Tetragonal NbCrF6 from first principles

This crystal was modelled from VMoF6 (Fm-3m; itself a constructed crystal) by rearranging the V and Mo atoms into a pattern of space group P4/mmm, then replacing V by Nb, then replacing Mo by Cr.

The geometry is from r2SCAN (VASP, 520 eV cutoff) under symmetry constraints. Values from PBEsol (Quantum ESPRESSO) and the machine-learned potential PET-OMat-S follow a separate relaxation.

Computing times, on virtual CPUs of a shared AMD EPYC server
Method | k-points | One run
r2SCAN (VASP) | 7×7×9 | not given
PBEsol (Quantum ESPRESSO) | 7×7×9 | 5.3 min on 8 CPUs
PET-OMat-S | n/a | under 1 s on 1 CPU
One run is the wall time to compute the 8-atom cell from scratch, at fixed geometry with those k-points, plus any analysis of its bands, orbitals and charges, which differs between methods.

A machine-learned potential finds that this structure, once disturbed, distorts and gains at least 7 meV per atom. Under r2SCAN, the cell relaxed in another spin state than its last run found. The relaxed state has a net moment of 3.9 μB per cell, against 2.8, and lies 0.279 eV per cell higher. The last r2SCAN run on this cell left a force of 0.20 eV/Å and a stress of 1.1 GPa, so it isn't at rest in the electronic state that this run found. r2SCAN tends to overstate a metal's moments. r2SCAN often misses the gap of magnetic compounds like this one. The density of states is a broadened average over interpolated bands, and can be 20% or more from the value at the Fermi level itself. The spins were started parallel, and another order may lie lower.

Property | r2SCAN | PBEsol | PET-OMat-S
Formation energy (eV/atom) | −3.017 | n/a | n/a
Spin moment per atom (μB) | 0.35 | 0.50 | n/a
Volume per atom (Å³) | 16.68 | n/a | 17.88
Density of states at E_F (states/eV per atom) | 0.36 | 0.76 | n/a

It has no band gap in r2SCAN, and the states at the Fermi level are mainly Cr d and Nb d. The hybrid HSE06 in the program VASP has no result, as it failed a test of convergence. PBEsol+DMFT in the program w2dynamics has no result, as its self-consistent loop didn't settle.

A sample of this composition has been made, with a cell that fits I4/mmm (Goubard et al., 1998).

At 0 K, PET-OMat-S finds it unstable against strain.

The crystal is tetragonal (P4/mmm). Its primitive cell in extended XYZ format, in Å:
8
Lattice="4.0992 -4.0992 0 4.0992 4.0992 0 0 0 3.9708" pbc="T T T"
F 6.215 0 0
F 1.945 0 0
F 4.08 2.135 0
F 4.08 -2.135 0
F 8.179 0 1.985
F 4.08 0 1.985
Nb 8.179 0 0
Cr 4.08 0 0